Relaxed structures: PbHg2ZnTe4

Biaxial strain was applied to PbHg2ZnTe4 in the (001) plane. Positive strain is tensile. Indices refer to the conventional cell of the ordered crystal (Pmm2). The atoms and the rest of the lattice relaxed, so that the only stress is the imposed one.

PbHg2ZnTe4 (Pmm2), -0.5% biaxial strain in the (001) plane, relaxed in PBEsol (GPAW):
{"group": "Pmm2", "cell": {"a": 4.504, "b": 9.675, "c": 6.433}, "sites": [["Hg", "2h", 0.5, 0.281, 0.508], ["Pb", "1a", 0, 0, 0.9948], ["Te", "1c", 0.5, 0, 0.6767], ["Te", "1d", 0.5, 0.5, 0.7957], ["Te", "2g", 0, 0.279, 0.2482], ["Zn", "1b", 0, 0.5, 0.0203]]}

PbHg2ZnTe4 (Pmm2), +0.5% biaxial strain in the (001) plane, relaxed in PBEsol (GPAW):
{"group": "Pmm2", "cell": {"a": 4.55, "b": 9.772, "c": 6.33}, "sites": [["Hg", "2h", 0.5, 0.2804, 0.5076], ["Pb", "1a", 0, 0, 0.9965], ["Te", "1c", 0.5, 0, 0.6762], ["Te", "1d", 0.5, 0.5, 0.7961], ["Te", "2g", 0, 0.2793, 0.2478], ["Zn", "1b", 0, 0.5, 0.0206]]}

PbHg2ZnTe4 (Pmm2), +1% biaxial strain in the (001) plane, relaxed in PBEsol (GPAW):
{"group": "Pmm2", "cell": {"a": 4.572, "b": 9.82, "c": 6.278}, "sites": [["Hg", "2h", 0.5, 0.2802, 0.5073], ["Pb", "1a", 0, 0, 0.9974], ["Te", "1c", 0.5, 0, 0.6758], ["Te", "1d", 0.5, 0.5, 0.7964], ["Te", "2g", 0, 0.2794, 0.2475], ["Zn", "1b", 0, 0.5, 0.0207]]}

PbHg2ZnTe4 (Pmm2), +1% biaxial strain in the (001) plane, other dimensions held, relaxed in PBEsol (GPAW):
{"group": "Pmm2", "cell": {"a": 4.572, "b": 9.82, "c": 6.382}, "sites": [["Hg", "2h", 0.5, 0.2806, 0.5068], ["Pb", "1a", 0, 0, 0.996], ["Te", "1c", 0.5, 0, 0.6779], ["Te", "1d", 0.5, 0.5, 0.7954], ["Te", "2g", 0, 0.2795, 0.2482], ["Zn", "1b", 0, 0.5, 0.0208]]}
